Relaxed structures: SrBiO2Br

In SrBiO2Br, every Br atom was replaced by Cl or I. Each began in the structure of SrBiO2Br, and the atoms and the lattice relaxed within its symmetry.

SrBiO2Br (Cmcm), relaxed in PBEsol:
{"group": "Cmcm", "cell": {"a": 5.753, "b": 12.699, "c": 5.649}, "sites": [["Bi", "4c", 0, 0.4196, 0.75], ["Br", "4c", 0, 0.2448, 0.25], ["O", "8e", 0.2345, 0.5, 0], ["Sr", "4c", 0, 0.1033, 0.75]]}

SrBiO2Br (Cmcm), relaxed in r2SCAN+SOC:
{"group": "Cmcm", "cell": {"a": 5.796, "b": 12.93, "c": 5.671}, "sites": [["Bi", "4c", 0, 0.4216, 0.75], ["Br", "4c", 0, 0.2445, 0.25], ["O", "8e", 0.2322, 0.5, 0], ["Sr", "4c", 0, 0.1038, 0.75]]}

SrBiO2I (Cmcm), relaxed in PBEsol:
{"group": "Cmcm", "cell": {"a": 5.85, "b": 13.399, "c": 5.737}, "sites": [["Bi", "4c", 0, 0.4246, 0.75], ["I", "4c", 0, 0.2448, 0.25], ["O", "8e", 0.2327, 0.5, 0], ["Sr", "4c", 0, 0.0937, 0.75]]}

SrBiO2I (Cmcm), relaxed in r2SCAN+SOC:
{"group": "Cmcm", "cell": {"a": 5.902, "b": 13.723, "c": 5.762}, "sites": [["Bi", "4c", 0, 0.4269, 0.75], ["I", "4c", 0, 0.2442, 0.25], ["O", "8e", 0.2302, 0.5, 0], ["Sr", "4c", 0, 0.0936, 0.75]]}

SrBiO2Cl (Cmcm), held on the lattice of SrBiO2Br, relaxed in PBEsol:
{"group": "Cmcm", "cell": {"a": 5.753, "b": 12.699, "c": 5.649}, "sites": [["Bi", "4c", 0, 0.4196, 0.75], ["Cl", "4c", 0, 0.2427, 0.25], ["O", "8e", 0.2345, 0.5, 0], ["Sr", "4c", 0, 0.106, 0.75]]}
